Trigonal HgMnGaF6 from first principles

The starting structure is that of LiMnGaF6 (P321), with Li replaced by Hg.

VASP relaxed the atoms and the lattice in PBE+U, with PBE PAW potentials (F, Mn_pv, Ga_d, Hg), a 520 eV cutoff, Gaussian smearing of 0.05 eV, U = 3.9 eV on Mn d and 3×3×5 k-points along the computed cell's own vectors. r2SCAN was run once at that geometry, with no U, from the same starting spins. The spins are collinear and spin–orbit coupling is left out, so no moment has an orbital part. An atom's moment is the part within a sphere round it, so the atoms' moments needn't add up to the cell's. In a test, such moments on V to Ni lay typically 0.2 to 0.4 μB from measured ordered moments. In a test, a search of spin orders like the one below ended with antiparallel spins for three in four known antiferromagnets, and with parallel ones for seven in eight ferromagnets.

Computing times, on virtual CPUs of a shared server
Method | k-points | Work | Runs | Total CPU time
PBE+U (VASP) | 3×3×5 | 1 cell of 27 atoms, relaxed | 4 | 4.6 h
r2SCAN (VASP) | 3×3×5 | 1 cell of 27 atoms, fixed geometry | 1 | 4.8 h
A total includes any relaxation, mostly from another method's geometry, and further runs for band edges, spin states, other properties or references, whose cells and meshes can differ.

In a metal, r2SCAN tends to overstate moments. The PBE+U formation energy is against the pure elements, each relaxed by the same method but with no U on Mn. It includes the fitted corrections of Wang et al. (2021) that the Materials Project uses: −0.462 eV for each F and −1.668 eV for each Mn. In a test on known compounds, such values lay typically 0.05 eV per atom from measured enthalpies, and over 0.18 in one case of ten. It doesn't show whether the crystal is stable against other compounds.

Property | Method and value
Net spin moment of the 27-atom cell | PBE+U gives 14.69 μB, r2SCAN gives 15.81 μB
Formation energy | PBE+U gives −2.461 eV/atom
Volume | PBE+U gives 14.86 Å³ per atom

In PBE+U the state given has parallel spins, and no gap or one of under 0.1 eV. Its spins started with sizes of 5 μB on Mn. The crystal was first relaxed from a start with parallel spins, and one other pattern of signs was then tried at that geometry. The first state is the one given. The other had antiparallel spins that don't cancel, with a net moment of 4.88 μB for this cell, and lay within 1 meV per atom of Mn of it, above or below. So small a difference leaves the true order open. The relaxation kept the symmetry of the atoms and their starting spins. Any distortions of under 0.02 Å were then averaged out. r2SCAN reached another spin state than PBE+U did.

The crystal is trigonal, P321 (No. 150), with a = 9.519 Å, c = 5.115 Å. These and the sites are of the conventional cell, and the computed one has 27 atoms.

Element | Site | Position | Spin moment in PBE+U (μB) | Spin moment in r2SCAN (μB)
F | 6g | 0.1941, 0.1286, 0.2094 | 0.01 | 0.03
F | 6g | 0.5862, 0.1442, 0.2659 | 0.01 | 0.03
F | 6g | 0.2780, 0.4816, 0.2703 | 0.01 | 0.03
Mn | 3e | 0, 0.6380, 0 | 4.69 | 4.64
Ga | 1a | 0, 0, 0 | 0.00 | 0.01
Ga | 2d | 2/3, 1/3, 0.4984 | 0.02 | 0.02
Hg | 3f | 0, 0.3012, 1/2 | −0.05 | 0.14